Relaxed structures: BiAs

Films of BiAs with (100) faces were cut to different thicknesses. Each has the bulk's composition, and bare surfaces. The in-plane lattice was held at the bulk's, and all atoms relaxed.

BiAs (C2/m), relaxed in PBEsol (GPAW):
{"group": "C2/m", "cell": {"a": 7.659, "b": 4.168, "c": 7.273, "beta": 110.27}, "sites": [["As", "4i", 0.1628, 0, 0.3985], ["Bi", "4i", 0.1332, 0.5, 0.8501]]}

The (100) surface of BiAs (C2/m), 3.6 Å film, relaxed in PBEsol (GPAW):
4
Lattice="7.2699 0 0 0 4.1699 0 0 0 14.6755" pbc="T T F"
Bi 1.414 2.085 6.516
As 4.787 0 6.687
As 3.81 2.085 7.988
Bi 7.183 0 8.159

The (100) surface of BiAs (C2/m), 7.2 Å film, relaxed in PBEsol (GPAW):
8
Lattice="7.2699 0 0 0 4.1699 0 0 0 18.2664" pbc="T T F"
Bi 1.455 2.085 6.449
As 4.757 0 6.74
As 3.797 2.085 7.971
Bi 7.218 0 8.086
Bi 2.706 0 10.18
As 6.127 2.085 10.296
As 5.167 0 11.526
Bi 1.199 2.085 11.817

The (100) surface of BiAs (C2/m), 10.8 Å film, relaxed in PBEsol (GPAW):
12
Lattice="7.2699 0 0 0 4.1699 0 0 0 21.8573" pbc="T T F"
Bi 1.445 2.085 6.469
As 4.784 0 6.676
As 3.83 2.085 7.928
Bi 7.193 0 8.096
Bi 2.732 0 10.1
As 6.119 2.085 10.319
As 5.131 0 11.538
Bi 1.249 2.085 11.758
Bi 4.057 2.085 13.762
As 0.151 0 13.93
As 6.467 2.085 15.181
Bi 2.535 0 15.389

The (100) surface of BiAs (C2/m), 14.4 Å film, relaxed in PBEsol (GPAW):
16
Lattice="7.2699 0 0 0 4.1699 0 0 0 25.4481" pbc="T T F"
Bi 1.473 2.085 6.443
As 4.776 0 6.687
As 3.833 2.085 7.934
Bi 7.208 0 8.068
Bi 2.722 0 10.104
As 6.127 2.085 10.274
As 5.138 0 11.507
Bi 1.215 2.085 11.765
Bi 4.093 2.085 13.683
As 0.17 0 13.941
As 6.45 2.085 15.175
Bi 2.586 0 15.345
Bi 5.369 0 17.381
As 1.475 2.085 17.514
As 0.531 0 18.761
Bi 3.834 2.085 19.005
